Relaxed structures: AuAgI2

Films of AuAgI2 with (11-20) faces were cut to different thicknesses. Each has the bulk's composition, and bare surfaces. Indices refer to the conventional cell of the ordered crystal (R3m). On the cubic axes of the simpler crystal in which Ag and Au aren't told apart, (11-20) is of the type {110}. The in-plane lattice was held at the bulk's, and all atoms relaxed.

AuAgI2 (R3m), relaxed in PBEsol (VASP):
{"group": "R3m", "cell": {"a": 4.542, "c": 22.093}, "sites": [["Ag", "3a", 0, 0, 0.8755], ["Au", "3a", 0, 0, 0.373], ["I", "3a", 0, 0, 0.002], ["I", "3a", 0, 0, 0.4996]]}

The (11-20) surface of AuAgI2 (R3m), 4.6 Å film, relaxed in PBEsol (VASP):
8
Lattice="7.8164 0.0008 0 -2.6403 7.4111 0 0 0 15.2831" pbc="T T F"
I 3.71 0.096 6.296
I 6.325 3.891 6.31
Ag 4.113 2.604 7.278
Au -1.181 6.38 7.285
Au 0.139 2.674 7.998
Ag 2.793 6.309 8.005
I 7.645 0.186 8.973
I 2.39 3.802 8.987

The (11-20) surface of AuAgI2 (R3m), 6.8 Å film, relaxed in PBEsol (VASP) (doubtful: the cells may differ in a second way, such as a distortion that only some of them made, so their differences needn't come from the stated change):
12
Lattice="7.8164 0.0008 0 -2.6403 7.4111 0 0 0 17.5662" pbc="T T F"
I -1.143 3.814 6.19
I 1.46 7.333 6.347
Ag 4.58 2.51 7.331
Au -0.885 6.907 7.37
I 2.341 3.174 8.783
Au -1.098 3.985 8.783
Ag 1.358 5.732 8.783
I 4.722 7.124 8.783
Ag 4.58 2.51 10.235
Au -0.885 6.907 10.196
I 1.46 7.333 11.22
I -1.143 3.814 11.376

The (11-20) surface of AuAgI2 (R3m), 9.1 Å film, relaxed in PBEsol (VASP) (doubtful: the cells may differ in a second way, such as a distortion that only some of them made, so their differences needn't come from the stated change):
16
Lattice="7.8164 0.0008 0 -2.6403 7.4111 0 0 0 19.8493" pbc="T T F"
I -1.053 3.887 5.713
I 1.621 7.058 6.826
Ag 5.1 2.222 7.091
Au -0.578 7.154 8.198
I 2.732 3.272 8.302
Au -1.124 4.243 8.267
I 7.487 0.19 9.072
Ag 1.291 5.326 9.39
Ag 2.611 1.621 10.46
I 6.167 3.895 10.778
I 1.411 6.978 11.548
Au 0.196 0.538 11.583
Au 0.742 3.448 11.651
Ag 3.78 5.928 12.758
I 2.941 3.352 13.023
I 0.268 0.182 14.137
